Relaxed structures: Si3CGe2

The amount of Sb in Si3CGe2 was varied, by putting it in place of one Ge atom in cells of 30 and 12 atoms. In each cell the atoms and the lattice relaxed.

Sb substituting for Ge in Si3CGe2 (I-4m2), 10% Sb, relaxed in LDA (VASP) (doubtful):
30
Lattice="7.2357 3.6081 0 3.6179 -7.2162 0 1.8089 5.4121 -7.7973" pbc="T T T"
Si 5.415 1.807 -7.78
Si 5.439 5.409 -7.78
Si 9.045 5.412 -7.783
Sb 10.853 1.804 -6.405
Ge 3.608 1.829 -6.336
Ge 7.207 1.799 -6.314
Ge 3.646 5.418 -6.314
Ge 7.245 5.387 -6.336
Si 3.618 3.614 -4.851
Si 7.235 3.602 -4.851
Si 10.865 -0.102 -4.78
Si 7.236 0 -4.846
Si 3.606 0.102 -4.78
C 5.441 -3.6 -3.887
C 5.417 0.02 -3.887
C 9.055 -0.02 -3.887
C 5.427 3.608 -3.894
C 9.031 3.6 -3.887
Si 5.414 -1.782 -2.93
Si 9.046 -1.823 -2.929
Si 1.809 1.804 -2.935
Si 5.426 1.823 -2.929
Si 9.058 1.782 -2.93
Ge 3.621 -5.371 -1.478
Ge 7.227 -1.763 -1.486
Ge 3.614 1.763 -1.478
Ge 7.245 1.763 -1.486
Ge 3.618 -1.804 -1.443
Si 7.068 -3.606 -0.118
Si 0.168 -0.002 -0.118

Sb substituting for Ge in Si3CGe2 (I-4m2), 25% Sb, relaxed in LDA (VASP) (doubtful):
12
Lattice="-3.6648 -3.6201 0 3.6648 -3.6201 0 1.8324 -1.81 7.8852" pbc="T T T"
Ge -1.832 -3.62 1.498
Sb 1.832 -3.62 1.451
Si 1.823 -5.538 3.097
Si -1.823 -5.323 3.097
C 0 -5.43 3.979
C 3.665 -5.43 3.954
Si -0.019 -3.599 4.909
Si 3.684 -3.641 4.909
Ge 1.832 -3.62 6.34
Ge 1.832 -7.24 6.377
Si -1.698 -5.442 7.793
Si 1.698 -5.418 7.793
